Relaxed structures from a DFT study of Y on Ge's site in GeO2 (P3121)

They can include metastable forms and reference structures, such as a clean host or a free molecule. Learned potentials proposed many of the starting structures, and made any amorphous part.

A periodic cell (Ge53O108Y, charge +3, atomic moments summing to 1.7 μB), relaxed in r2SCAN:
162
Lattice="7.4813 -4.3193 -11.3487 0 8.6387 -11.3487 7.4813 4.3193 11.3487" pbc="T T T"
O 7.959 2.515 -17.485
Ge 6.255 2.426 -16.987
O 5.679 3.999 -16.543
O 8.585 5.616 -15.629
O 3.69 5.735 -15.634
O 6.276 1.385 -15.525
Ge 9.698 4.348 -15.158
Ge 7.248 0.012 -15.138
Ge 4.678 4.381 -15.117
O 8.765 2.882 -14.703
O 6.143 7.337 -14.616
O 11.136 7.254 -14.617
O 5.787 4.665 -13.779
O 10.664 4.653 -13.717
O 8.373 0.28 -13.644
Ge 8.96 2.048 -13.185
Ge 6.38 6.237 -13.247
Ge 11.322 6.216 -13.194
O 5.559 1.691 -12.787
O 3.036 5.763 -12.834
O 8.065 6.038 -12.777
Ge 8.767 -1.046 -12.278
O 8.02 2.628 -11.848
O 5.532 6.813 -11.822
O 10.515 6.955 -11.813
Ge 6.331 2.39 -11.364
Ge 3.822 6.529 -11.438
Ge 8.836 6.728 -11.347
O 3.082 8.051 -11.164
O 5.766 3.961 -10.857
O 10.669 3.962 -10.889
O 8.211 8.306 -10.855
O 13.2 8.268 -10.879
O 8.436 -0.249 -10.791
O 6.167 1.281 -9.999
O 3.639 5.576 -9.96
O 8.5 -3.44 -9.913
O 11.211 1.4 -9.855
O 8.631 5.666 -9.948
O 13.799 5.755 -9.83
Ge 7.26 0.019 -9.467
Ge 4.727 4.304 -9.467
Ge 9.673 4.335 -9.465
Ge 12.203 8.636 -9.465
O 0.832 8.436 -9.376
Ge 7.223 8.632 -9.438
O 6.305 -1.399 -9.079
O 3.755 2.912 -9.003
O 8.662 2.979 -8.972
O 6.14 7.332 -8.987
O 11.177 7.297 -8.969
O 3.401 9.132 -8.23
O 8.254 0.37 -8.061
O 10.707 4.673 -8.077
O 13.217 9.011 -8.062
O 5.71 4.691 -8.049
O 8.176 9.053 -8.031
Ge 6.367 -2.372 -7.594
Ge 3.953 1.897 -7.585
Ge 8.891 1.939 -7.562
Ge 11.317 6.239 -7.565
Ge 6.355 6.258 -7.594
O 8.037 -2.582 -7.081
O 10.567 1.692 -7.067
O 8.027 6.042 -7.102
O 5.6 1.673 -7.027
O 12.964 5.933 -6.985
O 3.018 5.768 -6.783
Ge 1.328 5.413 -6.667
O 5.525 -1.617 -6.24
O 3.102 2.684 -6.223
O 5.536 7.01 -6.216
O 10.511 6.954 -6.17
O 8.09 2.607 -6.136
O 13.039 2.682 -6.108
O 10.5 -1.648 -6.046
Ge 3.865 -1.905 -5.733
Ge 1.485 2.313 -5.7
Ge 11.349 2.403 -5.65
Ge 8.834 6.728 -5.687
Ge 8.799 -1.907 -5.645
Ge 6.416 2.416 -5.644
Ge 3.925 6.757 -5.608
O 3.183 -0.339 -5.269
O 8.179 -0.338 -5.155
O 5.826 4.025 -5.207
O 10.725 3.976 -5.184
O 0.899 4.06 -5.243
O 3.204 8.315 -5.233
O 8.199 8.296 -5.204
O 8.643 5.67 -4.283
O 11.159 1.345 -4.242
O 1.274 1.421 -4.213
O 6.177 1.418 -4.19
O 6.181 9.994 -4.227
O 3.823 5.788 -4.13
Ge 2.239 -0.04 -3.816
Ge 12.142 -0.042 -3.784
Ge 4.879 4.428 -3.784
Ge 9.701 4.355 -3.795
Ge 7.195 8.623 -3.79
Ge 7.183 0.028 -3.747
O 13.724 2.983 -3.386
O 3.749 3.111 -3.399
O 8.667 3.014 -3.305
O 6.183 7.261 -3.304
O 11.167 7.32 -3.317
O 8.673 11.636 -3.264
O 3.349 0.394 -2.517
O 13.155 0.339 -2.371
O 10.727 4.701 -2.399
O 8.175 8.964 -2.374
O 8.183 0.4 -2.337
O 5.813 4.67 -2.308
Ge 3.942 1.972 -2.098
Ge 13.714 1.921 -1.941
Ge 8.89 1.951 -1.922
Ge 6.425 6.275 -1.857
Ge 11.353 6.269 -1.908
Ge 8.858 10.509 -1.894
O 0.461 1.842 -1.469
O 10.54 1.702 -1.389
O 8.087 6.03 -1.362
O 3.06 5.905 -1.263
O 5.49 10.235 -1.317
O 5.359 1.635 -1.117
O 2.94 2.669 -0.732
O 12.976 2.732 -0.573
O 8.067 2.689 -0.519
O 5.574 6.976 -0.472
O 10.583 6.953 -0.473
O 8.018 11.233 -0.525
Ge 11.333 2.424 0.017
Ge 6.442 2.485 0.025
Ge 8.913 6.735 0.032
Ge 6.364 11.011 0.006
Ge 3.926 6.739 0.069
O 10.7 3.985 0.503
O 8.25 8.297 0.51
O 5.696 3.975 0.557
Y 3.7 1.091 1.108
O 6.11 1.302 1.353
O 11.192 1.359 1.411
O 8.687 5.696 1.446
Ge 9.707 4.343 1.917
Ge 7.252 8.646 1.912
Ge 4.761 4.402 2.011
O 8.643 3.013 2.382
O 6.157 7.362 2.419
O 3.763 3.026 2.488
O 10.729 4.665 3.328
O 8.349 8.812 3.305
O 5.807 4.724 3.373
Ge 8.849 1.968 3.798
Ge 6.363 6.323 3.831
Ge 3.882 1.91 3.975
O 10.525 1.677 4.242
O 5.598 1.799 4.337
O 8.04 6.041 4.305
O 8.096 2.685 5.23
Ge 6.432 2.435 5.746
O 5.758 3.992 6.219

A periodic cell (Ge53O108Y, charge +2, atomic moments summing to 0.8 μB), relaxed in r2SCAN:
162
Lattice="7.4813 -4.3193 -11.3487 0 8.6387 -11.3487 7.4813 4.3193 11.3487" pbc="T T T"
O 7.962 2.498 -17.521
Ge 6.26 2.442 -17.007
O 5.688 4.009 -16.538
O 8.628 5.617 -15.675
O 3.639 5.684 -15.606
O 6.273 1.406 -15.546
Ge 7.241 0.03 -15.163
Ge 9.741 4.356 -15.185
Ge 4.692 4.37 -15.103
O 8.799 2.9 -14.746
O 6.191 7.303 -14.664
O 11.181 7.254 -14.614
O 8.413 0.326 -13.753
O 5.809 4.669 -13.778
O 10.72 4.647 -13.746
Ge 6.448 6.233 -13.278
Ge 8.924 2.091 -13.205
Ge 11.384 6.199 -13.207
O 3.107 5.864 -12.776
O 8.136 6.031 -12.818
O 5.592 1.634 -12.749
Ge 8.773 -0.933 -12.306
O 7.97 2.848 -11.967
O 5.651 6.858 -11.846
O 10.582 6.9 -11.805
Ge 3.946 6.665 -11.42
Ge 8.889 6.697 -11.363
Ge 6.364 2.393 -11.342
O 3.267 8.225 -11.204
O 8.131 0.187 -11.147
O 5.681 3.949 -10.909
O 10.749 3.895 -10.86
O 8.284 8.273 -10.863
O 13.24 8.231 -10.827
O 8.263 -1.927 -10.009
O 8.672 5.618 -9.979
O 11.175 1.243 -9.895
O 6.192 1.369 -9.918
O 3.723 5.71 -9.941
O 13.775 5.672 -9.834
O 7.831 -3.136 -9.627
Ge 7.211 -0.053 -9.56
Ge 4.714 4.338 -9.487
Ge 9.709 4.293 -9.478
Ge 7.245 8.609 -9.474
Ge 12.194 8.613 -9.448
O 8.684 2.937 -9.034
O 3.662 3.009 -8.985
O 6.217 7.263 -9.023
O 11.178 7.256 -8.977
O 5.985 -1.162 -8.909
O 8.324 0.286 -8.218
O 5.746 4.649 -8.081
O 10.707 4.641 -8.063
O 3.212 9.026 -8.055
O 8.206 8.996 -8.045
O 13.13 9.043 -8.014
Ge 6.284 -2.319 -7.594
Ge 3.904 1.924 -7.625
Ge 8.865 1.862 -7.643
Ge 6.387 6.219 -7.615
Ge 11.307 6.214 -7.562
O 7.976 -2.534 -7.113
O 5.548 1.678 -7.082
O 10.532 1.656 -7.095
O 8.042 5.997 -7.071
O 12.961 5.935 -6.993
O 3.003 5.707 -6.778
Ge 1.307 5.369 -6.675
O 5.531 6.971 -6.26
O 3.046 2.639 -6.223
O 8.053 2.557 -6.232
O 13.002 2.619 -6.156
O 10.515 6.941 -6.164
O 5.513 -1.677 -6.136
O 10.518 -1.657 -6.093
Ge 3.836 -1.925 -5.684
Ge 8.812 -1.904 -5.697
Ge 1.42 2.263 -5.737
Ge 6.387 2.389 -5.704
Ge 11.309 2.373 -5.683
Ge 8.841 6.717 -5.67
Ge 3.931 6.715 -5.628
O 0.85 4.024 -5.286
O 3.145 -0.361 -5.23
O 8.213 -0.329 -5.196
O 5.768 3.975 -5.227
O 10.715 3.953 -5.198
O 3.252 8.291 -5.247
O 8.215 8.287 -5.179
O 11.159 1.321 -4.267
O 6.168 1.375 -4.267
O 8.668 5.666 -4.26
O 1.194 1.395 -4.239
O 6.216 9.988 -4.184
O 3.841 5.768 -4.134
Ge 2.203 -0.019 -3.785
Ge 7.199 0.022 -3.794
Ge 12.171 -0.038 -3.797
Ge 9.716 4.336 -3.788
Ge 4.841 4.365 -3.782
Ge 7.25 8.633 -3.74
O 13.681 3.036 -3.376
O 8.674 2.999 -3.315
O 3.685 3.103 -3.318
O 6.211 7.288 -3.274
O 11.206 7.295 -3.289
O 8.653 11.655 -3.197
O 3.285 0.424 -2.476
O 8.203 0.38 -2.385
O 13.202 0.366 -2.402
O 5.837 4.639 -2.355
O 10.764 4.671 -2.406
O 8.259 8.981 -2.343
Ge 3.919 1.971 -1.991
Ge 8.874 1.935 -1.923
Ge 13.733 1.956 -1.949
Ge 6.432 6.231 -1.876
Ge 11.397 6.231 -1.888
Ge 8.915 10.534 -1.834
O 0.492 1.933 -1.509
O 5.517 1.699 -1.365
O 10.546 1.697 -1.429
O 8.104 6.013 -1.396
O 3.005 5.888 -1.266
O 5.564 10.249 -1.338
O 2.915 2.71 -0.641
O 8.067 2.631 -0.505
O 12.99 2.661 -0.524
O 5.57 6.885 -0.475
O 10.593 6.903 -0.466
O 8.075 11.212 -0.429
Ge 6.415 2.377 0.004
Ge 11.319 2.378 0.006
Ge 8.917 6.692 0.015
Ge 6.395 10.979 0.041
Ge 3.925 6.641 0.075
O 5.707 3.907 0.508
O 10.695 3.941 0.498
O 8.255 8.25 0.512
Y 2.65 1.057 1.37
O 6.166 1.277 1.364
O 11.146 1.287 1.374
O 8.661 5.643 1.413
Ge 4.744 4.238 1.947
Ge 9.688 4.301 1.902
Ge 7.232 8.563 1.905
O 3.776 2.837 2.444
O 8.635 2.979 2.394
O 6.137 7.263 2.375
O 5.732 4.619 3.348
O 10.684 4.688 3.308
O 8.307 8.763 3.307
Ge 8.85 1.918 3.793
Ge 6.303 6.217 3.789
Ge 3.912 1.8 3.988
O 10.53 1.684 4.254
O 7.986 5.968 4.272
O 5.614 1.676 4.369
O 8.093 2.633 5.229
Ge 6.436 2.388 5.756
O 5.762 3.955 6.193

A periodic cell (Ge23O48Y, charge +1), relaxed in r2SCAN:
72
Lattice="-4.9875 -8.6387 0 -9.9751 0 0 0 0 -11.3487" pbc="T T T"
Ge -8.537 -6.262 -11.336
O -4.247 -4.236 -11.126
Ge -6.267 -2.164 -11.128
O -9.136 -4.678 -10.868
O -1.626 -0.387 -10.765
O -7.416 -0.976 -10.197
O -8.734 -7.314 -9.919
O -4.15 -6.408 -9.935
O -11.14 -2.984 -9.925
O -6.161 -3.182 -9.736
Ge -5.025 -4.578 -9.511
Ge -10.16 -4.372 -9.461
O -8.411 -1.753 -9.451
Ge -2.715 -0.006 -9.429
O -11.175 -5.701 -8.97
O -3.763 -1.299 -8.896
Y -13.938 -8.252 -8.807
O -6.415 -5.467 -8.781
O -6.454 -8.199 -8.195
O -9.115 -4.055 -8.053
O -4.004 -4.095 -8.127
O -12.058 -8.134 -7.913
Ge -8.271 -2.569 -7.743
Ge -3.535 -2.492 -7.598
Ge -11.109 -6.744 -7.539
Ge -6.232 -6.571 -7.453
O -1.823 -2.614 -7.2
O -9.434 -7.053 -7.033
O -4.507 -6.863 -7.043
O -6.72 -2.693 -7.005
O -9.358 -1.454 -6.794
O -11.883 -5.886 -6.168
O -4.274 -1.817 -6.132
O -6.996 -6.095 -5.983
Ge -10.913 -1.833 -5.903
Ge -13.523 -6.215 -5.652
Ge -8.693 -6.368 -5.582
Ge -5.943 -1.925 -5.597
O -1.679 -0.346 -5.279
O -9.234 -4.747 -5.197
O -4.286 -4.706 -5.155
O -6.546 -0.337 -5.147
O -11.039 -2.816 -4.434
O -13.716 -7.381 -4.347
O -8.801 -7.449 -4.207
O -6.282 -2.973 -4.221
Ge -12.604 -8.627 -3.778
Ge -10.256 -4.275 -3.848
Ge -2.685 -0.121 -3.814
Ge -5.296 -4.349 -3.749
O -8.602 -1.392 -3.387
O -6.355 -5.671 -3.281
O -11.311 -5.599 -3.336
O -3.788 -1.382 -3.269
O -6.649 -8.358 -2.419
O -9.322 -3.942 -2.392
O -11.71 -8.205 -2.32
O -4.319 -3.94 -2.341
Ge -6.085 -6.767 -1.922
Ge -11.05 -6.622 -1.907
Ge -8.622 -2.398 -1.935
Ge -3.842 -2.332 -1.769
O -4.375 -6.842 -1.477
O -9.392 -6.904 -1.393
O -2.176 -2.641 -1.282
O -7.048 -2.768 -1.239
O -9.555 -1.592 -0.683
O -6.846 -6.129 -0.455
O -11.88 -5.935 -0.499
O -4.772 -1.49 -0.485
Ge -3.636 -5.844 -0.217
Ge -1.156 -1.978 -0.029

A periodic cell (Ge23O48Y, charge +1), relaxed in r2SCAN:
72
Lattice="-4.9875 -8.6387 0 -9.9751 0 0 0 0 -11.3487" pbc="T T T"
O -4.38 -4.222 -11.145
Ge -6.001 -1.743 -10.948
O -9.069 -4.593 -10.799
O -1.523 -0.463 -10.731
O -6.754 -0.104 -10.247
O -8.736 -7.331 -10.016
O -11.368 -3.196 -9.99
Y -14.203 -8.598 -9.896
O -4.038 -6.423 -9.891
O -6.078 -2.857 -9.631
Ge -7.7 -8.626 -9.471
Ge -5.089 -4.379 -9.493
Ge -10.175 -4.38 -9.423
O -11.14 -5.848 -9.252
O -9.003 -1.703 -8.853
O -3.742 -1.275 -8.91
O -11.811 -8.552 -8.77
O -6.403 -5.384 -8.845
O -6.4 -8.159 -8.359
O -3.964 -4.051 -8.157
Ge -11.05 -6.998 -7.951
O -9.348 -4.205 -7.878
Ge -6.155 -6.575 -7.57
Ge -3.547 -2.45 -7.574
Ge -8.662 -2.615 -7.426
O -9.44 -7.2 -7.207
O -4.497 -6.961 -7.119
O -1.865 -2.549 -7.07
O -6.973 -2.816 -6.974
O -11.88 -6.426 -6.487
O -4.443 -1.833 -6.191
O -7.071 -6.163 -6.15
O -9.374 -1.797 -6.014
Ge -13.498 -6.355 -5.784
Ge -8.781 -6.365 -5.756
Ge -6.1 -2.074 -5.645
Ge -1.105 -1.909 -5.607
O -4.093 -4.767 -5.233
O -9.251 -4.741 -5.224
O -6.665 -0.476 -5.164
O -1.816 -0.36 -5.167
O -8.917 -7.359 -4.296
O -13.648 -7.335 -4.323
O -6.223 -3.111 -4.223
O -11.242 -2.953 -4.194
Ge -5.122 -4.421 -3.826
Ge -10.134 -4.25 -3.77
Ge -7.632 -0.011 -3.765
Ge -2.845 -0.006 -3.771
O -11.196 -5.594 -3.366
O -6.143 -5.774 -3.349
O -3.903 -1.323 -3.262
O -8.687 -1.29 -3.17
O -6.817 -8.298 -2.351
O -4.242 -3.954 -2.359
O -11.692 -8.189 -2.328
O -9.132 -3.878 -2.33
Ge -6.071 -6.772 -1.905
Ge -11.072 -6.593 -1.929
Ge -8.511 -2.322 -1.76
Ge -3.782 -2.328 -1.817
O -9.418 -6.834 -1.385
O -2.074 -2.603 -1.416
O -4.428 -7.005 -1.257
O -6.912 -2.298 -1.031
O -11.939 -5.769 -0.624
O -6.862 -6.031 -0.5
O -9.495 -1.656 -0.412
O -4.449 -1.428 -0.414
Ge -3.652 -5.803 -0.157
Ge -8.543 -6.177 -0.009
Ge -11.18 -2.109 -0.005

A periodic cell (Ge23O48Y, charge +3, net moment 2 μB), relaxed in HSE06:
72
Lattice="-4.9875 -8.6387 0 -9.9751 0 0 0 0 -11.3487" pbc="T T T"
Ge -8.59 -6.204 -11.304
Ge -11.056 -1.929 -11.293
O -6.908 -0.622 -11.104
O -9.3 -4.722 -10.788
O -1.812 -0.407 -10.845
O -4.03 -4.757 -10.702
Y -11.329 -7.521 -10.269
O -8.877 -7.391 -10.006
O -6.308 -3.17 -10.003
O -13.999 -7.845 -9.889
O -11.086 -2.865 -9.818
Ge -5.23 -4.387 -9.456
Ge -2.782 -0.04 -9.441
Ge -10.156 -4.236 -9.339
O -9.168 -0.233 -9.295
O -6.193 -5.766 -9.022
O -3.826 -1.339 -8.975
O -11.156 -5.582 -8.846
O -11.589 -8.106 -8.273
O -8.99 -4.017 -8.076
O -4.307 -3.952 -8.051
O -6.834 -8.233 -8.047
Ge -6.116 -6.721 -7.568
Ge -3.679 -2.403 -7.601
Ge -11.131 -6.727 -7.412
O -2.026 -2.628 -7.09
O -4.487 -6.934 -7.028
O -9.462 -6.874 -6.931
Ge -8.633 -3.223 -6.612
O -6.949 -2.97 -6.601
O -6.931 -5.999 -6.189
O -4.447 -1.714 -6.194
O -11.993 -5.984 -6.117
O -9.54 -1.844 -6.137
Ge -1.263 -1.915 -5.715
Ge -8.529 -6.3 -5.627
Ge -3.659 -6.297 -5.644
Ge -6.005 -1.975 -5.514
O -9.105 -4.556 -5.28
O -6.74 -0.442 -5.203
O -1.829 -0.363 -5.196
O -4.213 -4.752 -5.039
O -13.773 -7.378 -4.283
O -11.349 -2.979 -4.322
O -8.71 -7.239 -4.172
O -5.984 -2.871 -3.997
Ge -10.231 -4.184 -3.841
Ge -7.732 -0.042 -3.827
Ge -2.769 -0.026 -3.776
Ge -5.229 -4.384 -3.707
O -11.087 -5.65 -3.507
O -6.366 -5.596 -3.256
O -8.666 -1.398 -3.29
O -3.724 -1.39 -3.246
O -11.644 -8.213 -2.535
O -6.778 -8.292 -2.383
O -9.273 -3.934 -2.444
O -4.106 -4.082 -2.205
Ge -11.04 -6.665 -2.113
Ge -6.222 -6.73 -1.933
Ge -8.58 -2.422 -1.882
Ge -3.561 -2.323 -1.797
O -4.551 -6.784 -1.465
O -6.998 -2.915 -1.381
O -1.979 -2.721 -1.238
O -9.657 -6.998 -1.116
Ge -3.723 -5.385 -0.906
O -12.046 -5.95 -0.804
O -9.466 -1.708 -0.567
O -6.997 -6.033 -0.536
O -4.527 -1.852 -0.478
Ge -6.213 -2.123 -0.035

A periodic cell (Ge23O48Y, charge +2, net moment 1 μB), relaxed in HSE06:
72
Lattice="-4.9875 -8.6387 0 -9.9751 0 0 0 0 -11.3487" pbc="T T T"
Ge -8.601 -6.337 -11.294
Ge -11.012 -2.058 -11.238
O -6.832 -0.546 -11.197
O -4.248 -4.282 -11.056
O -9.271 -4.828 -10.773
O -1.682 -0.513 -10.779
Y -12.265 -7.653 -9.979
O -8.807 -7.481 -10.003
O -4.17 -6.418 -9.975
O -6.217 -3.013 -9.917
O -11.122 -3.066 -9.811
O -4.555 -7.589 -9.552
Ge -5.235 -4.409 -9.544
Ge -2.731 -0.091 -9.442
Ge -10.191 -4.451 -9.35
O -3.731 -1.428 -9.003
O -11.18 -5.822 -8.874
O -6.4 -5.557 -8.907
O -4.171 -4.067 -8.193
O -11.745 -8.28 -8.046
O -6.848 -8.232 -8.018
O -9.127 -4.199 -8.003
Ge -6.119 -6.703 -7.622
Ge -3.648 -2.507 -7.65
Ge -11.098 -6.875 -7.367
O -4.487 -6.909 -7.057
O -2.029 -2.711 -7.031
O -9.43 -7.003 -6.92
Ge -8.678 -3.34 -6.606
O -6.998 -3.045 -6.625
O -4.498 -1.805 -6.295
O -6.911 -6.052 -6.171
O -11.949 -6.048 -6.098
O -9.533 -1.928 -6.126
Ge -13.61 -6.337 -5.664
Ge -1.252 -1.97 -5.683
Ge -8.505 -6.366 -5.633
Ge -6.039 -2.029 -5.572
O -9.116 -4.638 -5.254
O -6.741 -0.498 -5.184
O -1.779 -0.398 -5.189
O -4.205 -4.791 -5.082
O -13.776 -7.438 -4.32
O -11.3 -3.023 -4.277
O -8.684 -7.29 -4.177
O -5.969 -2.893 -4.04
Ge -10.209 -4.248 -3.777
Ge -7.721 -0.071 -3.803
Ge -2.704 -0.037 -3.762
Ge -5.192 -4.391 -3.736
O -11.131 -5.652 -3.393
O -3.615 -1.441 -3.294
O -6.344 -5.568 -3.22
O -8.659 -1.4 -3.2
O -11.646 -8.222 -2.52
O -6.699 -8.285 -2.389
O -9.168 -3.966 -2.446
O -4.002 -4.079 -2.321
Ge -11.024 -6.709 -2.01
Ge -6.2 -6.709 -1.898
Ge -8.494 -2.467 -1.825
Ge -3.508 -2.339 -1.817
O -4.503 -6.733 -1.495
O -9.464 -6.955 -1.333
O -6.896 -2.91 -1.334
O -1.938 -2.768 -1.231
Ge -3.68 -5.324 -0.935
O -12.037 -5.978 -0.708
O -4.475 -1.662 -0.596
O -6.965 -6.112 -0.464
O -9.396 -1.855 -0.463
Ge -6.093 -2.053 -0.017

A periodic cell (Ge23O48Y, charge +1), relaxed in HSE06:
72
Lattice="-4.9875 -8.6387 0 -9.9751 0 0 0 0 -11.3487" pbc="T T T"
Ge -8.503 -6.225 -11.342
Ge -11.066 -2.069 -11.278
O -12.947 -8.342 -10.867
O -9.134 -4.726 -10.76
O -6.583 -0.135 -10.762
O -1.454 -0.479 -10.627
O -5.884 -3.203 -10.366
O -4.205 -5.919 -10.177
O -8.632 -7.348 -10.016
O -11.325 -3.224 -10.005
Ge -5.117 -4.49 -9.51
Ge -7.625 -8.618 -9.449
Ge -10.239 -4.463 -9.426
O -11.207 -5.855 -9.055
O -8.91 -1.705 -8.919
O -3.704 -1.205 -8.89
Y -13.981 -8.308 -8.773
O -6.449 -5.321 -8.753
O -4.056 -3.919 -8.264
O -6.461 -8.041 -8.219
O -12.147 -8.136 -7.85
O -9.388 -4.188 -7.923
Ge -11.2 -6.758 -7.552
Ge -3.627 -2.373 -7.594
Ge -6.275 -6.453 -7.457
Ge -8.708 -2.637 -7.5
O -4.571 -6.712 -7.053
O -9.564 -7.025 -6.978
O -7.06 -2.79 -6.96
O -1.996 -2.523 -7.037
O -11.973 -5.81 -6.268
O -4.569 -1.797 -6.263
O -9.496 -1.712 -6.205
O -7.113 -6.043 -6.043
Ge -3.584 -6.122 -5.667
Ge -6.193 -1.992 -5.682
Ge -1.165 -1.863 -5.658
Ge -8.795 -6.252 -5.629
O -9.292 -4.649 -5.207
O -6.721 -0.422 -5.154
O -1.798 -0.304 -5.206
O -4.271 -4.634 -5.108
O -13.693 -7.275 -4.381
O -11.271 -2.885 -4.254
O -8.841 -7.272 -4.22
O -6.288 -2.963 -4.234
Ge -12.681 -8.569 -3.804
Ge -7.746 -8.557 -3.798
Ge -10.218 -4.187 -3.814
Ge -5.237 -4.231 -3.707
O -11.192 -5.538 -3.332
O -3.736 -1.271 -3.325
O -6.216 -5.578 -3.22
O -8.792 -1.145 -3.224
O -9.156 -3.829 -2.486
O -6.747 -8.188 -2.417
O -11.672 -8.114 -2.443
O -4.299 -3.789 -2.297
Ge -10.932 -6.607 -1.999
Ge -6.069 -6.681 -1.897
Ge -8.614 -2.283 -1.922
Ge -3.63 -2.231 -1.886
O -4.401 -6.984 -1.483
O -9.321 -6.827 -1.413
O -6.958 -2.386 -1.415
O -2.022 -2.53 -1.32
O -11.838 -5.911 -0.648
O -4.463 -1.423 -0.57
O -6.832 -6.054 -0.457
O -9.454 -1.835 -0.482
Ge -13.308 -6.643 -0.18
Ge -6.083 -1.797 -0.05

A periodic cell (Ge23O48Y, net moment 1 μB), relaxed in HSE06:
72
Lattice="-4.9875 -8.6387 0 -9.9751 0 0 0 0 -11.3487" pbc="T T T"
Ge -11.034 -2.082 -11.287
O -4.318 -4.434 -10.984
O -6.595 -0.284 -11.038
O -9.179 -4.77 -10.766
O -1.576 -0.512 -10.754
O -4.14 -6.985 -10.113
O -8.651 -7.375 -10.003
O -11.296 -3.221 -9.995
O -6.213 -2.785 -9.994
Y -8.217 -0.146 -9.73
Ge -5.254 -4.16 -9.53
Ge -2.622 -0.005 -9.457
Ge -10.221 -4.457 -9.41
O -11.216 -5.834 -8.966
O -6.326 -5.41 -8.949
O -3.669 -1.265 -8.903
O -9.178 -1.676 -8.74
O -4.215 -3.871 -8.153
O -6.621 -8.12 -8.131
O -11.681 -8.309 -7.981
O -9.348 -4.228 -7.909
Ge -6.081 -6.544 -7.651
Ge -3.615 -2.361 -7.555
Ge -11.021 -6.695 -7.475
Ge -8.754 -2.648 -7.42
O -4.429 -6.823 -7.145
O -9.404 -6.982 -6.962
O -7.046 -2.719 -7.038
O -2.004 -2.637 -6.969
O -6.913 -5.995 -6.213
O -4.552 -1.705 -6.243
O -11.939 -6.08 -6.147
O -9.449 -1.97 -5.969
Ge -3.642 -6.252 -5.699
Ge -6.184 -1.98 -5.718
Ge -8.528 -6.248 -5.633
Ge -11.131 -2.023 -5.576
O -4.233 -4.707 -5.186
O -6.841 -0.442 -5.221
O -1.701 -0.433 -5.153
O -9.184 -4.736 -5.088
O -13.805 -7.362 -4.373
O -8.668 -7.317 -4.27
O -6.234 -2.971 -4.291
O -11.302 -3.086 -4.209
Ge -12.758 -8.632 -3.806
Ge -5.211 -4.281 -3.803
Ge -2.678 -0.001 -3.78
Ge -10.184 -4.324 -3.712
O -6.298 -5.553 -3.331
O -3.661 -1.34 -3.301
O -11.196 -5.641 -3.237
O -8.78 -1.26 -3.169
O -11.735 -8.201 -2.47
O -4.165 -3.908 -2.459
O -6.682 -8.204 -2.413
O -9.186 -3.879 -2.35
Ge -6.12 -6.625 -1.968
Ge -3.492 -2.399 -1.928
Ge -11.149 -6.689 -1.845
Ge -8.521 -2.357 -1.838
O -4.446 -6.71 -1.548
O -6.858 -2.585 -1.411
O -1.849 -2.627 -1.39
O -9.504 -6.934 -1.337
O -6.968 -6.024 -0.572
O -4.302 -1.683 -0.574
O -12.014 -5.945 -0.531
O -9.349 -1.771 -0.378
Ge -3.736 -6.013 -0.103
Ge -5.966 -1.815 -0.099
Ge -8.587 -6.292 -0.011

A periodic cell (Ge23O48Y, charge -1), relaxed in HSE06:
72
Lattice="-4.9875 -8.6387 0 -9.9751 0 0 0 0 -11.3487" pbc="T T T"
Ge -11.035 -2.111 -11.265
O -6.65 -0.251 -11.112
O -4.369 -4.464 -10.998
O -1.604 -0.535 -10.779
O -9.216 -4.789 -10.744
O -4.119 -7.014 -10.062
O -8.633 -7.378 -10.01
O -11.323 -3.253 -9.98
O -6.222 -2.75 -10.014
Ge -5.279 -4.13 -9.544
Y -7.953 -0.017 -9.469
Ge -2.6 0 -9.461
Ge -10.262 -4.505 -9.371
O -11.214 -5.879 -8.91
O -6.339 -5.383 -8.939
O -3.639 -1.267 -8.915
O -9.123 -1.635 -8.847
O -4.234 -3.847 -8.171
O -6.598 -8.1 -8.142
O -9.351 -4.183 -7.914
O -11.653 -8.386 -7.821
Ge -6.055 -6.525 -7.651
Ge -3.616 -2.348 -7.561
Ge -8.753 -2.59 -7.499
Ge -11.03 -6.859 -7.446
O -4.404 -6.794 -7.15
O -7.058 -2.712 -7.05
O -9.354 -6.963 -6.982
O -2.007 -2.632 -6.977
O -6.882 -5.992 -6.202
O -4.545 -1.703 -6.242
O -11.879 -6.048 -6.131
O -9.453 -1.919 -6.036
Ge -6.196 -1.944 -5.752
Ge -13.548 -6.251 -5.711
Ge -8.512 -6.239 -5.656
Ge -11.117 -2.026 -5.591
O -4.198 -4.712 -5.196
O -1.698 -0.444 -5.151
O -9.169 -4.736 -5.087
O -6.792 -0.439 -5.132
O -13.804 -7.361 -4.385
O -8.65 -7.303 -4.279
O -6.231 -2.984 -4.345
O -11.279 -3.093 -4.228
Ge -12.781 -8.637 -3.786
Ge -7.667 -8.635 -3.788
Ge -5.202 -4.274 -3.84
Ge -10.192 -4.359 -3.728
O -6.282 -5.544 -3.338
O -3.652 -1.338 -3.299
O -11.219 -5.652 -3.223
O -8.813 -1.275 -3.183
O -4.174 -3.901 -2.482
O -11.778 -8.197 -2.441
O -6.691 -8.189 -2.42
O -9.185 -3.921 -2.374
Ge -6.125 -6.611 -1.974
Ge -8.555 -2.385 -1.858
Ge -3.509 -2.4 -1.921
Ge -11.184 -6.693 -1.817
O -4.464 -6.729 -1.521
O -6.885 -2.595 -1.442
O -1.88 -2.646 -1.37
O -9.531 -6.931 -1.33
O -6.994 -6.007 -0.59
O -4.352 -1.677 -0.595
O -12.046 -5.924 -0.519
O -9.381 -1.843 -0.413
Ge -3.762 -6.054 -0.06
Ge -6.029 -1.779 -0.134
Ge -8.605 -6.29 -0.009
